Relaxed structures: In3GaAl2N6

In In3GaAl2N6, a fraction x of the Al atoms was replaced by Sc. Every composition used one cell of 12 atoms with 2 of these sites, and the atoms and the lattice relaxed.

In3GaAl2N6 (Cm), relaxed in r2SCAN (VASP):
{"group": "Cm", "cell": {"a": 17.477, "b": 3.312, "c": 5.387, "beta": 90.14}, "sites": [["Al", "2a", 0.2244, 0, 0.5051], ["Al", "2a", 0.4413, 0, 0.9929], ["Ga", "2a", 0.2804, 0.5, 0.0006], ["In", "2a", 0.0549, 0.5, 0.5004], ["In", "2a", 0.1151, 0, 0.0028], ["In", "2a", 0.3836, 0.5, 0.4945], ["N", "2a", 0.0438, 0.5, 0.1036], ["N", "2a", 0.123, 0, 0.605], ["N", "2a", 0.233, 0, 0.1464], ["N", "2a", 0.2673, 0.5, 0.6311], ["N", "2a", 0.3906, 0.5, 0.0906], ["N", "2a", 0.4427, 0, 0.6469]]}

In3GaAl2N6 (Cm), relaxed in PBEsol (VASP):
{"group": "Cm", "cell": {"a": 17.437, "b": 3.31, "c": 5.383, "beta": 90.13}, "sites": [["Al", "2a", 0.2246, 0, 0.5047], ["Al", "2a", 0.4411, 0, 0.9937], ["Ga", "2a", 0.2802, 0.5, 0.0001], ["In", "2a", 0.055, 0.5, 0.5004], ["In", "2a", 0.1151, 0, 0.0029], ["In", "2a", 0.3837, 0.5, 0.4941], ["N", "2a", 0.0441, 0.5, 0.1043], ["N", "2a", 0.1228, 0, 0.6059], ["N", "2a", 0.233, 0, 0.145], ["N", "2a", 0.2675, 0.5, 0.6317], ["N", "2a", 0.3902, 0.5, 0.0912], ["N", "2a", 0.4426, 0, 0.6462]]}

In3GaScAlN6 (Cm), relaxed in r2SCAN (VASP):
{"group": "Cm", "cell": {"a": 17.714, "b": 3.395, "c": 5.496, "beta": 90.05}, "sites": [["Al", "2a", 0.4412, 0, 0.9954], ["Ga", "2a", 0.2829, 0.5, 0.9964], ["In", "2a", 0.0516, 0.5, 0.4994], ["In", "2a", 0.1117, 0, 0.002], ["In", "2a", 0.3879, 0.5, 0.497], ["N", "2a", 0.043, 0.5, 0.1074], ["N", "2a", 0.1143, 0, 0.6103], ["N", "2a", 0.232, 0, 0.1148], ["N", "2a", 0.2762, 0.5, 0.6426], ["N", "2a", 0.3921, 0.5, 0.0967], ["N", "2a", 0.4418, 0, 0.6536], ["Sc", "2a", 0.2254, 0, 0.5045]]}

In3GaScAlN6 (Cm), relaxed in PBEsol (VASP):
{"group": "Cm", "cell": {"a": 17.65, "b": 3.386, "c": 5.486, "beta": 90.07}, "sites": [["Al", "2a", 0.441, 0, 0.996], ["Ga", "2a", 0.2826, 0.5, 0.9963], ["In", "2a", 0.0519, 0.5, 0.4993], ["In", "2a", 0.112, 0, 0.002], ["In", "2a", 0.3875, 0.5, 0.4962], ["N", "2a", 0.0435, 0.5, 0.1078], ["N", "2a", 0.1146, 0, 0.6107], ["N", "2a", 0.2322, 0, 0.1159], ["N", "2a", 0.2757, 0.5, 0.6426], ["N", "2a", 0.3917, 0.5, 0.097], ["N", "2a", 0.4418, 0, 0.6525], ["Sc", "2a", 0.2255, 0, 0.5037]]}

In3GaSc2N6 (Cm), relaxed in r2SCAN (VASP):
{"group": "Cm", "cell": {"a": 18.149, "b": 3.48, "c": 5.516, "beta": 90.02}, "sites": [["Ga", "2a", 0.279, 0.5, 0.9995], ["In", "2a", 0.0552, 0.5, 0.5004], ["In", "2a", 0.1158, 0, 0.003], ["In", "2a", 0.3849, 0.5, 0.4997], ["N", "2a", 0.0527, 0.5, 0.1078], ["N", "2a", 0.1152, 0, 0.6098], ["N", "2a", 0.2315, 0, 0.1177], ["N", "2a", 0.2746, 0.5, 0.6434], ["N", "2a", 0.3824, 0.5, 0.105], ["N", "2a", 0.4431, 0, 0.6238], ["Sc", "2a", 0.2252, 0, 0.5075], ["Sc", "2a", 0.4405, 0, 0.0025]]}

In3GaSc2N6 (Cm), relaxed in PBEsol (VASP):
{"group": "Cm", "cell": {"a": 18.072, "b": 3.464, "c": 5.496, "beta": 90.03}, "sites": [["Ga", "2a", 0.279, 0.5, 0.9999], ["In", "2a", 0.0552, 0.5, 0.5003], ["In", "2a", 0.1159, 0, 0.0031], ["In", "2a", 0.3847, 0.5, 0.4991], ["N", "2a", 0.0524, 0.5, 0.1074], ["N", "2a", 0.1155, 0, 0.6097], ["N", "2a", 0.2316, 0, 0.1187], ["N", "2a", 0.2742, 0.5, 0.6432], ["N", "2a", 0.3826, 0.5, 0.1043], ["N", "2a", 0.443, 0, 0.6249], ["Sc", "2a", 0.2252, 0, 0.5069], ["Sc", "2a", 0.4406, 0, 0.0024]]}
